Computed properties of MnVSb2Br2 (Pm)

This crystal was derived from MnVAs2Br2 (Pm; itself made from VO2 by substitution) by replacing As by Sb.

PBEsol: plane-wave DFT (VASP), gave the structure
SevenNet-0: machine-learned potential, relaxed for itself
MS2: meta-GGA DFT (VASP), at the PBEsol geometry

Computing times, on virtual CPUs of a shared server
Method | k-points | One run
PBEsol (VASP) | 6×10×6 | 2.8 min on 8 CPUs
MS2 (VASP) | 6×10×6 | 8.1 min on 12 CPUs
SevenNet-0 | n/a | under 1 s on 1 CPU
One run is the wall time to compute the 6-atom cell from scratch, at fixed geometry with those k-points, plus any analysis of its bands, orbitals and charges, which differs between methods.

The cell's proportions changed by 23% as it relaxed. The density of states is a broadened average over interpolated bands, and can be 20% or more from the value at the Fermi level itself. The orbitals' densities at the program's own Fermi level add up to more than the PBEsol density of states. Two such values in three are over 10% too low, and some by half. The formation energy's elemental references include the Br2 molecule and antiferromagnetic fcc Mn. Bulk MnVSb2Br2 was computed with parallel spins. At its relaxed geometry under PBEsol, one antiparallel start ends about 35 meV per magnetic atom higher, and no other order was tried.

Property | Method and value
Formation energy (eV/atom) | PBEsol gives −0.224, SevenNet-0 gives −0.278
Spin moment per atom (μB) | PBEsol gives 0.69, MS2 gives 0.74
Volume per atom (Å³) | PBEsol gives 23.70, SevenNet-0 gives 27.74
Bulk modulus (GPa) | SevenNet-0 gives 25
Density of states at E_F (states/eV per atom) | PBEsol gives 0.35, MS2 gives 0.54

It has no band gap in PBEsol, and the states at the Fermi level are mainly V d and Mn d. Local-orbital LDA in the program CP2K has no result, as it didn't converge within the allowed steps.

At 0 K, SevenNet-0 finds it unstable, with imaginary vibration in a supercell of 24 atoms (down to 33i cm⁻¹).

The crystal is monoclinic (Pm). Its primitive cell in fractional coordinates:
a, b, c = 6.73, 3.286, 6.464 Å; α, β, γ = 90°, 84.06°, 90°
V 0.5081 0.5 0.5103
Mn 0.0506 0 0.0154
Sb 0.3406 0 0.2525
Sb 0.8252 0.5 0.24
Br 0.6274 0 0.75
Br 0.1481 0.5 0.7318